HfTi4C5 (I4/mmm)

The starting structure is that of TiC (Fm-3m), with 1/5 of the Ti replaced by Hf in one ordered arrangement.

How was it computed?
r2SCAN: meta-GGA DFT (our DFT code), gave the structure
PBEsol: plane-wave DFT (our DFT code), relaxed for itself
PET-MAD-S 1.6: machine-learned potential, relaxed for itself

Computing times, on virtual CPUs of a shared AMD EPYC server
Method | k-points | One run
r2SCAN (our DFT code) | 10×10×10 | 68 s on 1 CPU
r2SCAN (VASP) | 10×10×10 | not given
PBEsol (our DFT code) | 10×10×10 | 42 s on 1 CPU
r2SCAN+rVV10 (our DFT code) | 10×10×10 | 64 s on 1 CPU
OFR2 (VASP) | 10×10×10 | not given
HSE06 (our DFT code) | 10×10×10 | 32 s on 16 CPUs
PET-MAD-S 1.6 | n/a | under 1 s on 1 CPU
One run is the wall time to compute the 10-atom cell from scratch, at fixed geometry with those k-points, plus any analysis of its bands, orbitals and charges, which differs between methods.

The formation energy's elemental references include diamond-cubic C. The density of states is a broadened average over interpolated bands, and can be 20% or more from the value at the Fermi level itself.

Where are the atoms?
data_HfTi4C5
_symmetry_space_group_name_H-M 'I4/mmm'
_symmetry_Int_Tables_number 139
_cell_length_a 3.118
_cell_length_b 3.118
_cell_length_c 21.934
_cell_angle_alpha 90
_cell_angle_beta 90
_cell_angle_gamma 90
loop_
_atom_site_label
_atom_site_fract_x
_atom_site_fract_y
_atom_site_fract_z
C1 0 0 0.5
C2 0 0 0.1039
C3 0 0 0.2991
Ti1 0 0 0.3963
Ti2 0 0 0.2012
Hf1 0 0 0

What is known of its stability?
At 0 K, PBEsol finds no imaginary vibration at the zone centre.

What does the calculation predict?
Property | Method and value
Formation energy (eV/atom) | r2SCAN gives −1.023, PBEsol gives −0.901, PET-MAD-S 1.6 gives −1.034
Volume per atom (Å³) | r2SCAN gives 10.67, PBEsol gives 10.42, PET-MAD-S 1.6 gives 10.73
Bulk modulus (GPa) | PBEsol gives 259, PET-MAD-S 1.6 gives 233
Density of states at E_F (states/eV per atom) | r2SCAN gives 0.13, PBEsol gives 0.15
Shear modulus (GPa) | PBEsol gives 186, PET-MAD-S 1.6 gives 175

It has no band gap in r2SCAN, and the states at the Fermi level are mainly C p and Ti d. It has none in HSE06 either.